Fe3Co2PtNi6 (P3m1)

The starting structure is that of Ni3Fe (R-3m), with 2/9 of the Ni replaced by Co and 1/9 of the Ni replaced by Pt in one ordered arrangement.

Method
Our DFT code relaxed the cell in r2SCAN, with our DFT code's soft PAW datasets, plane waves to 500 eV, Gaussian smearing of 0.1 eV. That geometry also served for optB88-vdW (VASP). A copy was also relaxed with PBEsol (our DFT code) and the machine-learned potential MACE-MPA-0.

Computing times, on virtual CPUs of a shared AMD EPYC server
Method | k-points | One run
r2SCAN (our DFT code) | 15×15×2 | 2.6 min on 2 CPUs
r2SCAN (VASP) | 15×15×2 | not given
PBEsol (our DFT code) | 15×15×2 | 3 min on 1 CPU
optB88-vdW (VASP) | 15×15×2 | not given
MN15-L (VASP) | 15×15×2 | not given
r2SCAN (our DFT code, second run) | 15×15×2 | 3.3 min on 4 CPUs
HISS (our DFT code) | 14×14×2 | 2 min on 16 CPUs
HSE06 (our DFT code) | 14×14×2 | 1.8 min on 16 CPUs
MACE-MPA-0 | n/a | under 1 s on 1 CPU
One run is the wall time to compute the 12-atom cell from scratch, at fixed geometry with those k-points, plus any analysis of its bands, orbitals and charges, which differs between methods.

r2SCAN tends to overstate a metal's moments. The density of states is a broadened average over interpolated bands, and can be 20% or more from the value at the Fermi level itself. The spins were started parallel, and another order may lie lower. The k-mesh alone can make changes of about 3% in the density of states, so its trend here is hardly resolved.

Structure
The crystal is trigonal, P3m1 (No. 156), with a = 2.541 Å, c = 24.664 Å. Its sites are Fe 1a (0, 0, 0.9967), 1c (2/3, 1/3, 0.3412), 1b (1/3, 2/3, 0.6693); Co 1c (2/3, 1/3, 0.5843), 1b (1/3, 2/3, 0.9119); Ni 1a (0, 0, 0.5045), 1a (0, 0, 0.7506), 1c (2/3, 1/3, 0.8321), 1c (2/3, 1/3, 0.0780), 1b (1/3, 2/3, 0.1586), 1b (1/3, 2/3, 0.4230); Pt 1a (0, 0, 0.2497).

Properties
Method | Formation energy (eV/atom) | Bulk modulus (GPa) | Density of states within 0.4 eV of E_F (states/eV per atom) | Shear modulus (GPa)
r2SCAN | 0.021 | n/a | 0.97 | n/a
PBEsol | 0.043 | 223 | 1.22 | 69
MACE-MPA-0 | 0.021 | 181 | n/a | 78
optB88-vdW | n/a | n/a | 1.26 | n/a

Stability
At 0 K, MACE-MPA-0 finds no imaginary vibration at the zone centre. In r2SCAN it is unstable against its elements.